Orthorhombic YSc3In2N6 from first principles

The starting structure is that of ScN (Fm-3m), with 1/6 of the Sc replaced by Y and 1/3 of the Sc replaced by In in one ordered arrangement.

How was it computed?
We optimised the atoms and lattice with plane-wave r2SCAN in VASP, keeping the symmetry. We then ran the hybrid HSE06 (VASP) on the result. For comparison we relaxed it with PBEsol (Quantum ESPRESSO) and the machine-learned potential PET-OMAD-S.

Computing times, on virtual CPUs of a shared Intel Xeon server
Method | k-points | One run
r2SCAN (VASP) | 6×6×6 | not given
PBEsol (Quantum ESPRESSO) | 6×6×6 | 3.2 min on 8 CPUs
rSCAN (VASP) | 6×6×6 | not given
HSE06 (VASP) | 3×3×3 | not given
PET-OMAD-S | n/a | under 1 s on 1 CPU
One run is the wall time to compute the 12-atom cell from scratch, at fixed geometry with those k-points, plus any analysis of its bands, orbitals and charges, which differs between methods.

Where are the atoms?
The crystal is orthorhombic (Amm2). Its primitive cell in POSCAR format:
YSc3In2N6
1.0
-4.6457 0 0
0 2.3233 -6.9323
0 -2.3233 -6.9323
N Sc Y In
6 3 1 2
Direct
0.5 0.6727 0.6727
0.5 0.3303 0.3303
0.5 0.9986 0.9986
0 0.1666 0.1666
0 0.8275 0.8275
0 0.5046 0.5046
0 0.6685 0.6685
0.5 0.1695 0.1695
0.5 0.8306 0.8306
0 0.9984 0.9984
0 0.3311 0.3311
0.5 0.5015 0.5015

Y has 6 N at 2.32 to 2.37 Å; Sc has 6 N at 2.19 to 2.37 Å; In has 6 N at 2.28 to 2.41 Å.

What is known of its stability?
At 0 K, PET-OMAD-S finds no imaginary vibration in a supercell of 24 atoms.

What does the calculation predict?
Property | r2SCAN | HSE06 | PBEsol | PET-OMAD-S
Band gap (eV) | 1.22 | 1.83 | 0.77 | n/a
Formation energy (eV/atom) | −1.369 | n/a | −1.252 | −1.240
Volume per atom (Å³) | 12.47 | n/a | 12.20 | 12.21
Bulk modulus (GPa) | n/a | n/a | n/a | 180
Harmonic-mean electron mass (m_e) | 0.419 | n/a | 0.376 | n/a

In r2SCAN the gap is indirect; the valence edge is mainly N p; the conduction edge is mainly Sc d.